Crystal record: Mg5AlZn2 (Amm2)

Mg5AlZn2 was modelled from Mg (P63/mmc) by replacing 37.5% of the Mg by Al in an ordered pattern, then replacing 66.7% of the Al by Zn in an ordered pattern.

Structure relaxed by PBE in a DFT program. Relaxed separately: the machine-learned potential SevenNet-l3i5 and r2SCAN.

Computing times, on virtual CPUs of a shared Intel Xeon (Granite Rapids) server
Method | k-points | Work | Runs | Total CPU time
PBE | 8×7×7 | 4 cells of 8 atoms, relaxed, some with phonons and elastic constants | 264 | 4.7 h
r2SCAN | 8×7×7 | 4 cells of 8 atoms, relaxed | 22 | 32 min
SevenNet-l3i5 | n/a | 4 cells of 8 atoms, relaxed, some with phonons and elastic constants | 192 | 2.5 min
This crystal was computed as one of a series. A total includes any relaxation, mostly from another method's geometry, and further runs for band edges, spin states, other properties or references, whose cells and meshes can differ.

The density of states is a broadened average over interpolated bands, and can be 20% or more from the value at the Fermi level itself.

Formation energy (eV/atom): PBE gives −0.017, SevenNet-l3i5 gives −0.024, r2SCAN gives −0.006
Volume per atom (Å³): PBE gives 19.50, SevenNet-l3i5 gives 19.52, r2SCAN gives 18.91
Density of states within 0.4 eV of E_F (states/eV per atom): PBE gives 0.37, r2SCAN gives 0.33

It has no band gap in PBE, and the states at the Fermi level are mainly Mg s and Al p.

At 0 K, PBE finds it unstable, with imaginary vibration at the zone centre (down to 28i cm⁻¹).

The crystal is orthorhombic (Amm2). Its primitive cell in fractional coordinates:
a, b, c = 4.821, 6.032, 6.032 Å; α, β, γ = 62.78°, 90°, 90°
Zn 0.25 0.1673 0.6673
Zn 0.75 0.8338 0.3338
Mg 0.25 0.669 0.6508
Mg 0.25 0.1508 0.169
Mg 0.75 0.8452 0.8368
Mg 0.75 0.3359 0.8359
Mg 0.75 0.3368 0.3452
Al 0.25 0.6612 0.1612